Relaxed structures: TiRuO4

Biaxial strain was applied to TiRuO4 in the (100) plane. Positive strain is tensile. The atoms and the rest of the lattice relaxed, so that the only stress is the imposed one.

TiRuO4 (P-421m), relaxed in LDA (SIESTA):
{"group": "P-42_1m", "cell": {"a": 4.6, "c": 5.743}, "sites": [["O", "4e", 0.2042, 0.7042, 0.6278], ["O", "4e", 0.2059, 0.7059, 0.13], ["Ru", "2c", 0, 0.5, 0.8831], ["Ti", "2c", 0, 0.5, 0.3831]]}

TiRuO4 (P-421m), -1% biaxial strain in the (100) plane, relaxed in r2SCAN (VASP):
{"group": "P2_12_12", "cell": {"a": 4.565, "b": 4.674, "c": 5.854}, "sites": [["O", "4c", 0.2083, 0.3015, 0.6252], ["O", "4c", 0.2104, 0.3005, 0.1297], ["Ru", "2b", 0, 0.5, 0.8828], ["Ti", "2b", 0, 0.5, 0.3855]]}

TiRuO4 (P-421m), -1% biaxial strain in the (100) plane, relaxed in PBEsol (VASP):
{"group": "P2_12_12", "cell": {"a": 4.589, "b": 4.698, "c": 5.715}, "sites": [["O", "4c", 0.2095, 0.3008, 0.6277], ["O", "4c", 0.214, 0.2978, 0.1292], ["Ru", "2b", 0, 0.5, 0.8834], ["Ti", "2b", 0, 0.5, 0.3808]]}

TiRuO4 (P-421m), -1% biaxial strain in the (100) plane, relaxed in LDA (SIESTA):
{"group": "P2_12_12", "cell": {"a": 4.555, "b": 4.668, "c": 5.682}, "sites": [["O", "4c", 0.2125, 0.3025, 0.628], ["O", "4c", 0.2157, 0.3009, 0.1301], ["Ru", "2b", 0, 0.5, 0.8832], ["Ti", "2b", 0, 0.5, 0.3817]]}

TiRuO4 (P-421m), -0.5% biaxial strain in the (100) plane, relaxed in r2SCAN (VASP):
{"group": "P2_12_12", "cell": {"a": 4.588, "b": 4.643, "c": 5.884}, "sites": [["O", "4c", 0.2055, 0.2994, 0.6251], ["O", "4c", 0.207, 0.2983, 0.1297], ["Ru", "2b", 0, 0.5, 0.8829], ["Ti", "2b", 0, 0.5, 0.3861]]}

TiRuO4 (P-421m), -0.5% biaxial strain in the (100) plane, relaxed in PBEsol (VASP):
{"group": "P2_12_12", "cell": {"a": 4.612, "b": 4.667, "c": 5.744}, "sites": [["O", "4c", 0.2064, 0.2984, 0.6276], ["O", "4c", 0.2102, 0.2954, 0.1292], ["Ru", "2b", 0, 0.5, 0.8833], ["Ti", "2b", 0, 0.5, 0.3814]]}

TiRuO4 (P-421m), -0.5% biaxial strain in the (100) plane, relaxed in LDA (SIESTA):
{"group": "P2_12_12", "cell": {"a": 4.578, "b": 4.635, "c": 5.71}, "sites": [["O", "4c", 0.208, 0.299, 0.6279], ["O", "4c", 0.2106, 0.2973, 0.1301], ["Ru", "2b", 0, 0.5, 0.8832], ["Ti", "2b", 0, 0.5, 0.3824]]}

TiRuO4 (P-421m), +0.5% biaxial strain in the (100) plane, relaxed in r2SCAN (VASP):
{"group": "P2_12_12", "cell": {"a": 4.578, "b": 4.634, "c": 5.943}, "sites": [["O", "4c", 0.2045, 0.7001, 0.6248], ["O", "4c", 0.2058, 0.7009, 0.1295], ["Ru", "2b", 0, 0.5, 0.8831], ["Ti", "2b", 0, 0.5, 0.3872]]}

TiRuO4 (P-421m), +0.5% biaxial strain in the (100) plane, relaxed in PBEsol (VASP):
{"group": "P2_12_12", "cell": {"a": 4.602, "b": 4.658, "c": 5.802}, "sites": [["O", "4c", 0.2055, 0.7011, 0.6273], ["O", "4c", 0.2089, 0.7037, 0.129], ["Ru", "2b", 0, 0.5, 0.8832], ["Ti", "2b", 0, 0.5, 0.3825]]}

TiRuO4 (P-421m), +0.5% biaxial strain in the (100) plane, relaxed in LDA (SIESTA):
{"group": "P2_12_12", "cell": {"a": 4.565, "b": 4.624, "c": 5.768}, "sites": [["O", "4c", 0.2073, 0.7005, 0.6277], ["O", "4c", 0.2093, 0.7017, 0.1299], ["Ru", "2b", 0, 0.5, 0.8831], ["Ti", "2b", 0, 0.5, 0.3835]]}

TiRuO4 (P-421m), +1% biaxial strain in the (100) plane, relaxed in r2SCAN (VASP):
{"group": "P2_12_12", "cell": {"a": 4.545, "b": 4.657, "c": 5.973}, "sites": [["O", "4c", 0.2061, 0.6979, 0.6247], ["O", "4c", 0.2076, 0.6983, 0.1295], ["Ru", "2b", 0, 0.5, 0.8833], ["Ti", "2b", 0, 0.5, 0.3877]]}

TiRuO4 (P-421m), +1% biaxial strain in the (100) plane, relaxed in PBEsol (VASP):
{"group": "P2_12_12", "cell": {"a": 4.569, "b": 4.681, "c": 5.831}, "sites": [["O", "4c", 0.2073, 0.6986, 0.6272], ["O", "4c", 0.2109, 0.7007, 0.1289], ["Ru", "2b", 0, 0.5, 0.8832], ["Ti", "2b", 0, 0.5, 0.383]]}

TiRuO4 (P-421m), +1% biaxial strain in the (100) plane, relaxed in LDA (SIESTA):
{"group": "P2_12_12", "cell": {"a": 4.529, "b": 4.647, "c": 5.796}, "sites": [["O", "4c", 0.2099, 0.6971, 0.6276], ["O", "4c", 0.2122, 0.6979, 0.1299], ["Ru", "2b", 0, 0.5, 0.8831], ["Ti", "2b", 0, 0.5, 0.3838]]}

TiRuO4 (P-421m), +1% biaxial strain in the (100) plane, other dimensions held, relaxed in r2SCAN (VASP):
{"group": "P2_12_12", "cell": {"a": 4.611, "b": 4.657, "c": 5.973}, "sites": [["O", "4c", 0.2033, 0.7003, 0.6242], ["O", "4c", 0.205, 0.7016, 0.1292], ["Ru", "2b", 0, 0.5, 0.8832], ["Ti", "2b", 0, 0.5, 0.3875]]}

TiRuO4 (P-421m), +1% biaxial strain in the (100) plane, other dimensions held, relaxed in PBEsol (VASP):
{"group": "P2_12_12", "cell": {"a": 4.635, "b": 4.681, "c": 5.831}, "sites": [["O", "4c", 0.204, 0.701, 0.6268], ["O", "4c", 0.208, 0.7045, 0.1286], ["Ru", "2b", 0, 0.5, 0.8832], ["Ti", "2b", 0, 0.5, 0.3819]]}

TiRuO4 (P-421m), +1% biaxial strain in the (100) plane, other dimensions held, relaxed in LDA (SIESTA):
{"group": "P2_12_12", "cell": {"a": 4.601, "b": 4.647, "c": 5.796}, "sites": [["O", "4c", 0.2048, 0.7011, 0.6271], ["O", "4c", 0.2077, 0.7034, 0.1294], ["Ru", "2b", 0, 0.5, 0.8831], ["Ti", "2b", 0, 0.5, 0.3825]]}
